Relaxed structures: VAu3

Films of VAu3 with (100) faces were cut to different thicknesses. Each has the bulk's composition, and bare surfaces. The in-plane lattice was held at the bulk's, and all atoms relaxed.

The (100) surface of VAu3 (P4/nmm), 4.7 Å film, relaxed in r2SCAN:
12
Lattice="3.1238 0 0 0 13.5745 0 0 0 16.1074" pbc="T T F"
Au 1.562 11.285 6.268
Au 1.562 7.866 6.502
Au 1.562 4.242 6.595
V 1.562 0.402 7.009
Au 0 2.355 8.054
Au 0 6.103 8.054
Au 0 9.588 8.054
V 0 12.36 8.054
V 1.562 0.402 9.099
Au 1.562 4.242 9.513
Au 1.562 7.866 9.605
Au 1.562 11.285 9.84

The (100) surface of VAu3 (P4/nmm), 4.7 Å film, relaxed in PBEsol:
12
Lattice="3.1072 0 0 0 13.3366 0 0 0 16.1074" pbc="T T F"
Au 1.554 11.031 6.286
Au 1.554 7.745 6.481
Au 1.554 4.206 6.612
V 1.554 0.391 7.01
Au 0 2.334 8.054
Au 0 6.035 8.054
Au 0 9.395 8.054
V 0 12.121 8.054
V 1.554 0.391 9.097
Au 1.554 4.206 9.495
Au 1.554 7.745 9.626
Au 1.554 11.031 9.822

The (100) surface of VAu3 (P4/nmm), 6.2 Å film, relaxed in r2SCAN:
16
Lattice="3.1238 0 0 0 13.5745 0 0 0 17.6611" pbc="T T F"
Au 1.562 4.506 6.172
Au 1.562 11.531 6.522
Au 1.562 7.226 6.662
V 1.562 0.534 7.11
Au 0 9.442 7.424
Au 0 2.636 7.534
Au 0 5.509 8.32
V 0 12.577 8.436
V 1.562 0.998 9.225
Au 1.562 8.065 9.341
Au 1.562 10.938 10.127
Au 1.562 4.132 10.237
V 0 13.041 10.551
Au 0 6.348 10.999
Au 0 2.044 11.139
Au 0 9.069 11.489

The (100) surface of VAu3 (P4/nmm), 6.2 Å film, relaxed in PBEsol:
16
Lattice="3.1072 0 0 0 13.3366 0 0 0 17.6611" pbc="T T F"
Au 1.554 4.486 6.211
Au 1.554 11.357 6.492
Au 1.554 7.259 6.629
V 1.554 0.578 7.129
Au 0 2.67 7.65
Au 0 9.384 7.662
Au 0 5.562 8.267
V 0 12.364 8.427
V 1.554 0.973 9.234
Au 1.554 7.774 9.394
Au 1.554 3.953 9.999
Au 1.554 10.667 10.011
V 0 12.759 10.532
Au 0 6.078 11.033
Au 0 1.979 11.169
Au 0 8.851 11.45

The (100) surface of VAu3 (P4/nmm), 7.8 Å film, relaxed in r2SCAN:
20
Lattice="3.1238 0 0 0 13.5745 0 0 0 19.2148" pbc="T T F"
Au 1.562 7.434 6.25
Au 1.562 11.516 6.342
Au 1.562 4.413 6.617
V 1.562 0.443 7.302
Au 0 9.416 7.488
Au 0 2.465 7.974
Au 0 6.15 8.164
V 0 12.447 8.258
V 1.562 0.719 9.607
Au 1.562 4.245 9.607
Au 1.562 8.021 9.607
Au 1.562 10.738 9.607
V 0 12.447 10.957
Au 0 6.15 11.051
Au 0 2.465 11.241
Au 0 9.416 11.727
V 1.562 0.443 11.913
Au 1.562 4.413 12.598
Au 1.562 11.516 12.873
Au 1.562 7.434 12.965

The (100) surface of VAu3 (P4/nmm), 7.8 Å film, relaxed in PBEsol:
20
Lattice="3.1072 0 0 0 13.3366 0 0 0 19.2148" pbc="T T F"
Au 1.554 7.303 6.242
Au 1.554 11.281 6.369
Au 1.554 4.344 6.625
V 1.554 0.452 7.314
Au 0 9.229 7.53
Au 0 2.449 8.012
Au 0 6.054 8.152
V 0 12.219 8.261
V 1.554 0.694 9.607
Au 1.554 4.21 9.607
Au 1.554 7.862 9.607
Au 1.554 10.549 9.607
V 0 12.219 10.954
Au 0 6.054 11.063
Au 0 2.449 11.203
Au 0 9.229 11.684
V 1.554 0.452 11.901
Au 1.554 4.344 12.59
Au 1.554 11.281 12.846
Au 1.554 7.303 12.973

The (100) surface of VAu3 (P4/nmm), 9.3 Å film, relaxed in r2SCAN:
24
Lattice="3.1238 0 0 0 13.5745 0 0 0 20.7685" pbc="T T F"
Au 1.562 11.137 6.426
Au 1.562 4.235 6.479
Au 1.562 8.259 6.485
V 1.562 0.243 6.985
Au 0 2.285 7.681
Au 0 6.21 7.653
V 0 12.323 8.18
Au 0 9.604 8.376
V 1.562 0.466 9.17
Au 1.562 4.338 9.381
Au 1.562 7.615 9.604
Au 1.562 11.334 10.133
Au 0 2.24 10.636
Au 0 5.96 11.164
Au 0 9.237 11.388
V 0 13.108 11.598
Au 1.562 3.971 12.392
V 1.562 1.252 12.588
Au 1.562 7.364 13.115
Au 1.562 11.29 13.088
V 0 13.331 13.783
Au 0 2.437 14.342
Au 0 5.316 14.284
Au 0 9.339 14.289

The (100) surface of VAu3 (P4/nmm), 9.3 Å film, relaxed in PBEsol:
24
Lattice="3.1072 0 0 0 13.3366 0 0 0 20.7685" pbc="T T F"
Au 1.554 10.925 6.444
Au 1.554 4.172 6.486
Au 1.554 8.072 6.496
V 1.554 0.263 7.007
Au 0 6.089 7.718
Au 0 2.28 7.753
V 0 12.107 8.181
Au 0 9.42 8.354
V 1.554 0.462 9.198
Au 1.554 4.264 9.377
Au 1.554 7.498 9.624
Au 1.554 11.109 10.107
Au 0 2.227 10.662
Au 0 5.838 11.145
Au 0 9.073 11.391
V 0 12.875 11.57
Au 1.554 3.917 12.415
V 1.554 1.23 12.588
Au 1.554 11.057 13.015
Au 1.554 7.247 13.05
V 0 13.074 13.762
Au 0 2.411 14.325
Au 0 5.265 14.272
Au 0 9.165 14.283
